Relaxed structures: Li4Rh2ZnPb

In Li4Rh2ZnPb, every Zn atom was replaced by Mg, Cd or Hg. Each began in the structure of Li4Rh2ZnPb, and the atoms and the lattice relaxed within its symmetry.

Li4Rh2ZnPb (R3m), relaxed in PBE (SIESTA):
{"group": "R3m", "cell": {"a": 4.4, "c": 21.528}, "sites": [["Li", "3a", 0, 0, 0.2427], ["Li", "3a", 0, 0, 0.3749], ["Li", "3a", 0, 0, 0.7554], ["Li", "3a", 0, 0, 0.8741], ["Pb", "3a", 0, 0, 0.6243], ["Rh", "3a", 0, 0, 0.0078], ["Rh", "3a", 0, 0, 0.4946], ["Zn", "3a", 0, 0, 0.1261]]}

Li4Rh2MgPb (R3m), relaxed in PBE (SIESTA):
{"group": "R3m", "cell": {"a": 4.496, "c": 21.927}, "sites": [["Li", "3a", 0, 0, 0.2487], ["Li", "3a", 0, 0, 0.3753], ["Li", "3a", 0, 0, 0.7511], ["Li", "3a", 0, 0, 0.8742], ["Mg", "3a", 0, 0, 0.1254], ["Pb", "3a", 0, 0, 0.6245], ["Rh", "3a", 0, 0, 0.0031], ["Rh", "3a", 0, 0, 0.4977]]}

Li4Rh2CdPb (R3m), relaxed in PBE (SIESTA):
{"group": "R3m", "cell": {"a": 4.509, "c": 22.068}, "sites": [["Cd", "3a", 0, 0, 0.8752], ["Li", "3a", 0, 0, 0.1267], ["Li", "3a", 0, 0, 0.2469], ["Li", "3a", 0, 0, 0.6231], ["Li", "3a", 0, 0, 0.7534], ["Pb", "3a", 0, 0, 0.3748], ["Rh", "3a", 0, 0, 0.4999], ["Rh", "3a", 0, 0, 0.9999]]}

Li4Rh2HgPb (R3m), relaxed in PBE (SIESTA):
{"group": "R3m", "cell": {"a": 4.504, "c": 22.096}, "sites": [["Hg", "3a", 0, 0, 0.8758], ["Li", "3a", 0, 0, 0.1267], ["Li", "3a", 0, 0, 0.2455], ["Li", "3a", 0, 0, 0.6226], ["Li", "3a", 0, 0, 0.7552], ["Pb", "3a", 0, 0, 0.3744], ["Rh", "3a", 0, 0, 0.0009], ["Rh", "3a", 0, 0, 0.4988]]}

Li4Rh2HgPb (R3m), held on the lattice of Li4Rh2ZnPb, relaxed in PBEsol (VASP):
{"group": "R3m", "cell": {"a": 4.338, "c": 21.19}, "sites": [["Hg", "3a", 0, 0, 0.1245], ["Li", "3a", 0, 0, 0.2465], ["Li", "3a", 0, 0, 0.3767], ["Li", "3a", 0, 0, 0.7534], ["Li", "3a", 0, 0, 0.8736], ["Pb", "3a", 0, 0, 0.6255], ["Rh", "3a", 0, 0, 0.5011], ["Rh", "3a", 0, 0, 0.9988]]}

Li4Rh2HgPb (R3m), held on the lattice of Li4Rh2ZnPb, relaxed in PBE (SIESTA):
{"group": "R3m", "cell": {"a": 4.401, "c": 21.515}, "sites": [["Hg", "3a", 0, 0, 0.8756], ["Li", "3a", 0, 0, 0.1267], ["Li", "3a", 0, 0, 0.2457], ["Li", "3a", 0, 0, 0.6229], ["Li", "3a", 0, 0, 0.7546], ["Pb", "3a", 0, 0, 0.3745], ["Rh", "3a", 0, 0, 0.0006], ["Rh", "3a", 0, 0, 0.4994]]}
